Crystal record: Ag7PdAl (Imm2)

This crystal was derived from Au8Al (C2/m) by replacing Au by Pd, then replacing 87.5% of the Pd by Ag in an ordered pattern.

VASP relaxed the cell in r2SCAN, with PBE PAW potentials (Al, Pd, Ag), a 450 eV cutoff, Gaussian smearing of 0.1 eV. A copy was also relaxed with PBEsol (VASP) and the machine-learned potential MACE-MPA-0.

Computing times, on virtual CPUs of a shared Intel Xeon server
Method | k-points | One run
r2SCAN (VASP) | 8×8×8 | not given
PBEsol (VASP) | 8×8×8 | not given
MGGAC (VASP) | 8×8×8 | not given
LAK (VASP) | 8×8×8 | not given
MACE-MPA-0 | n/a | under 1 s on 1 CPU
PBEsol+DMFT (w2dynamics) | 10×10×10 | 12 min on 8 CPUs
One run is the wall time to compute the 9-atom cell from scratch, at fixed geometry with those k-points, plus any analysis of its bands, orbitals and charges, which differs between methods. DMFT's k-points and times are for primitive cells, which can have fewer atoms, and one run covers its bands and all the iterations of its loop.

The density of states is a broadened average over interpolated bands, and can be 20% or more from the value at the Fermi level itself.

data_Ag7PdAl
_symmetry_space_group_name_H-M 'Imm2'
_symmetry_Int_Tables_number 44
_cell_length_a 4.152
_cell_length_b 8.561
_cell_length_c 8.472
_cell_angle_alpha 90
_cell_angle_beta 90
_cell_angle_gamma 90
loop_
_atom_site_label
_atom_site_fract_x
_atom_site_fract_y
_atom_site_fract_z
Al1 0 0 0.0161
Ag1 0 0.3327 0.9972
Ag2 0 0 0.6686
Pd1 0 0 0.3205
Ag3 0 0.3353 0.3356
Ag4 0 0.3345 0.6646

Property | Method and value
Formation energy (eV/atom) | r2SCAN gives −0.073, PBEsol gives −0.095, MACE-MPA-0 gives −0.083
Volume per atom (Å³) | r2SCAN gives 16.73, PBEsol gives 16.16, MACE-MPA-0 gives 17.33
Bulk modulus (GPa) | MACE-MPA-0 gives 86
Density of states within 0.4 eV of E_F (states/eV per atom) | r2SCAN gives 0.27, PBEsol gives 0.29

It has no band gap in r2SCAN. Dynamical mean-field theory (PBEsol+DMFT in w2dynamics; U = 5.1 eV and J = 0.7 eV on Pd d) describes the paramagnet at 600 K. Such results depend on U and J. The paramagnet is a Fermi liquid. It has a mass enhancement of 1.0 and no large unscreened d moment.

At 0 K, MACE-MPA-0 finds no imaginary vibration in a supercell of 72 atoms. Its r2SCAN energy of mixing from Pd8Al and Ag8Al in the I4/mmm structure is −19 meV/atom.